Pb3Sn2ZnSe6 (P4mm)

Pb3Sn2ZnSe6 was built from Pb3Sn2ZnTe6 (P4mm; itself made from PbTe by substitution) by replacing Te by Se.

Structure relaxed by r2SCAN in the program VASP. Also run on that structure: the hybrid HSEsol (VASP). Relaxed separately: PBEsol (VASP) and the machine-learned potential PET-MAD-S 1.6.

Computing times, on virtual CPUs of a shared Intel Xeon server
Method | k-points | One run
r2SCAN (VASP) | 6×6×2 | 2.7 min on 6 CPUs
PBEsol (VASP) | 6×6×2 | 4 min on 1 CPU
LAK (VASP) | 6×6×2 | 27 min on 1 CPU
HSEsol (VASP) | 4×4×1 | 6.5 min on 2 CPUs
PET-MAD-S 1.6 | n/a | under 1 s on 1 CPU
One run is the wall time to compute the 12-atom cell from scratch, at fixed geometry with those k-points, plus any analysis of its bands, orbitals and charges, which differs between methods.

A machine-learned potential finds that this structure, once disturbed, distorts and gains at least 32 meV per atom. Spin-orbit coupling is left out of the properties listed below, though the crystal holds Pb.

Property | r2SCAN | HSEsol | PBEsol | PET-MAD-S 1.6
Band gap (eV) | 0.26 | 0.46 | 0.00 | n/a
Formation energy (eV/atom) | −0.520 | n/a | −0.439 | −0.524
Volume per atom (Å³) | 27.55 | n/a | 26.38 | 27.57

At 0 K, PET-MAD-S 1.6 finds it unstable, with imaginary vibration at the zone centre (down to 125i cm⁻¹).

Tetragonal, P4mm (No. 99), with a = 4.285 Å, c = 18.001 Å
Zn 1a (0, 0, 0.4988)
Sn 1a (0, 0, 0.8390), 1b (1/2, 1/2, 0.9983)
Se 1a (0, 0, 0.9964), 1b (1/2, 1/2, 0.1642), 1a (0, 0, 0.3556), 1b (1/2, 1/2, 0.4986), 1a (0, 0, 0.6362), 1b (1/2, 1/2, 0.8380)
Pb 1a (0, 0, 0.1757), 1b (1/2, 1/2, 0.3437), 1b (1/2, 1/2, 0.6556)

Zn has 6 Se at 2.47 to 3.03 Å; Pb has 6 Se at 2.79 to 3.28 Å.